Relaxed structures: Ba2TiSnS6

Biaxial strain was applied to Ba2TiSnS6 in the (001) plane. Positive strain is tensile. The atoms and the rest of the lattice relaxed, so that the only stress is the imposed one.

Ba2TiSnS6 (P4mm), unstable to distortion according to a learned potential, relaxed in LDA (SIESTA) (doubtful: it relaxed to a cell whose proportions differ from the given one's by over 8%):
{"group": "P4mm", "cell": {"a": 6.799, "c": 5.045}, "sites": [["Ba", "2c", 0, 0.5, 0.005], ["S", "1a", 0, 0, 0.0098], ["S", "1b", 0.5, 0.5, 0.0011], ["S", "4d", 0.26, 0.26, 0.4589], ["Sn", "1a", 0, 0, 0.528], ["Ti", "1b", 0.5, 0.5, 0.5696]]}

Ba2TiSnS6 (P4mm), -0.8% biaxial strain in the (001) plane, relaxed in r2SCAN (VASP):
{"group": "P4mm", "cell": {"a": 6.66, "c": 5.819}, "sites": [["Ba", "2c", 0, 0.5, 0.0712], ["S", "1a", 0, 0, 0.9744], ["S", "1b", 0.5, 0.5, 0.9424], ["S", "4d", 0.2551, 0.2551, 0.4406], ["Sn", "1a", 0, 0, 0.5682], ["Ti", "1b", 0.5, 0.5, 0.5643]]}

Ba2TiSnS6 (P4mm), -0.8% biaxial strain in the (001) plane, relaxed in PBEsol (VASP):
{"group": "P4mm", "cell": {"a": 6.649, "c": 5.563}, "sites": [["Ba", "2c", 0, 0.5, 0.0585], ["S", "1a", 0, 0, 0.9908], ["S", "1b", 0.5, 0.5, 0.959], ["S", "4d", 0.2566, 0.2566, 0.4394], ["Sn", "1a", 0, 0, 0.5645], ["Ti", "1b", 0.5, 0.5, 0.565]]}

Ba2TiSnS6 (P4mm), -0.8% biaxial strain in the (001) plane, relaxed in LDA (SIESTA) (doubtful: it relaxed to a cell whose proportions differ from the given one's by over 8%):
{"group": "P4mm", "cell": {"a": 6.744, "c": 5.119}, "sites": [["Ba", "2c", 0, 0.5, 0.0109], ["S", "1a", 0, 0, 0.0109], ["S", "1b", 0.5, 0.5, 0.9963], ["S", "4d", 0.2599, 0.2599, 0.4539], ["Sn", "1a", 0, 0, 0.5381], ["Ti", "1b", 0.5, 0.5, 0.5714]]}

Ba2TiSnS6 (P4mm), -1.6% biaxial strain in the (001) plane, relaxed in r2SCAN (VASP):
{"group": "P4mm", "cell": {"a": 6.606, "c": 5.906}, "sites": [["Ba", "2c", 0, 0.5, 0.0745], ["S", "1a", 0, 0, 0.9716], ["S", "1b", 0.5, 0.5, 0.9394], ["S", "4d", 0.2551, 0.2551, 0.4392], ["Sn", "1a", 0, 0, 0.5712], ["Ti", "1b", 0.5, 0.5, 0.5659]]}

Ba2TiSnS6 (P4mm), -1.6% biaxial strain in the (001) plane, relaxed in PBEsol (VASP):
{"group": "P4mm", "cell": {"a": 6.595, "c": 5.681}, "sites": [["Ba", "2c", 0, 0.5, 0.0648], ["S", "1a", 0, 0, 0.9867], ["S", "1b", 0.5, 0.5, 0.9534], ["S", "4d", 0.2565, 0.2565, 0.437], ["Sn", "1a", 0, 0, 0.5695], ["Ti", "1b", 0.5, 0.5, 0.5666]]}

Ba2TiSnS6 (P4mm), -1.6% biaxial strain in the (001) plane, relaxed in LDA (SIESTA) (doubtful: it relaxed to a cell whose proportions differ from the given one's by over 8%):
{"group": "P4mm", "cell": {"a": 6.689, "c": 5.229}, "sites": [["Ba", "2c", 0, 0.5, 0.0204], ["S", "1a", 0, 0, 0.0103], ["S", "1b", 0.5, 0.5, 0.9882], ["S", "4d", 0.2596, 0.2596, 0.448], ["Sn", "1a", 0, 0, 0.551], ["Ti", "1b", 0.5, 0.5, 0.572]]}

Ba2TiSnS6 (P4mm), -2.4% biaxial strain in the (001) plane, relaxed in r2SCAN (VASP):
{"group": "P4mm", "cell": {"a": 6.553, "c": 5.989}, "sites": [["Ba", "2c", 0, 0.5, 0.0772], ["S", "1a", 0, 0, 0.9689], ["S", "1b", 0.5, 0.5, 0.937], ["S", "4d", 0.2551, 0.2551, 0.438], ["Sn", "1a", 0, 0, 0.5737], ["Ti", "1b", 0.5, 0.5, 0.5677]]}

Ba2TiSnS6 (P4mm), -2.4% biaxial strain in the (001) plane, relaxed in PBEsol (VASP):
{"group": "P4mm", "cell": {"a": 6.542, "c": 5.776}, "sites": [["Ba", "2c", 0, 0.5, 0.0684], ["S", "1a", 0, 0, 0.9837], ["S", "1b", 0.5, 0.5, 0.9499], ["S", "4d", 0.2564, 0.2564, 0.4355], ["Sn", "1a", 0, 0, 0.5732], ["Ti", "1b", 0.5, 0.5, 0.5685]]}

Ba2TiSnS6 (P4mm), -2.4% biaxial strain in the (001) plane, relaxed in LDA (SIESTA) (doubtful: it relaxed to a cell whose proportions differ from the given one's by over 8%):
{"group": "P4mm", "cell": {"a": 6.635, "c": 5.371}, "sites": [["Ba", "2c", 0, 0.5, 0.0325], ["S", "1a", 0, 0, 0.0072], ["S", "1b", 0.5, 0.5, 0.9783], ["S", "4d", 0.2592, 0.2592, 0.4422], ["Sn", "1a", 0, 0, 0.5625], ["Ti", "1b", 0.5, 0.5, 0.5723]]}

Ba2TiSnS6 (P4mm), -2.4% biaxial strain in the (001) plane, other dimensions held, relaxed in r2SCAN (VASP):
{"group": "P4mm", "cell": {"a": 6.553, "c": 5.727}, "sites": [["Ba", "2c", 0, 0.5, 0.0597], ["S", "1a", 0, 0, 0.9817], ["S", "1b", 0.5, 0.5, 0.9517], ["S", "4d", 0.2552, 0.2552, 0.4407], ["Sn", "1a", 0, 0, 0.5709], ["Ti", "1b", 0.5, 0.5, 0.5676]]}

Ba2TiSnS6 (P4mm), -2.4% biaxial strain in the (001) plane, other dimensions held, relaxed in PBEsol (VASP):
{"group": "P4mm", "cell": {"a": 6.542, "c": 5.412}, "sites": [["Ba", "2c", 0, 0.5, 0.0397], ["S", "1a", 0, 0, 0.0012], ["S", "1b", 0.5, 0.5, 0.9741], ["S", "4d", 0.2567, 0.2567, 0.4409], ["Sn", "1a", 0, 0, 0.5658], ["Ti", "1b", 0.5, 0.5, 0.5698]]}

Ba2TiSnS6 (P4mm), -2.4% biaxial strain in the (001) plane, other dimensions held, relaxed in LDA (SIESTA) (doubtful: it relaxed to a cell whose proportions differ from the given one's by over 8%):
{"group": "P4mm", "cell": {"a": 6.635, "c": 5.045}, "sites": [["Ba", "2c", 0, 0.5, 0.0006], ["S", "1a", 0, 0, 0.0156], ["S", "1b", 0.5, 0.5, 0.0049], ["S", "4d", 0.2595, 0.2595, 0.4537], ["Sn", "1a", 0, 0, 0.5425], ["Ti", "1b", 0.5, 0.5, 0.5749]]}
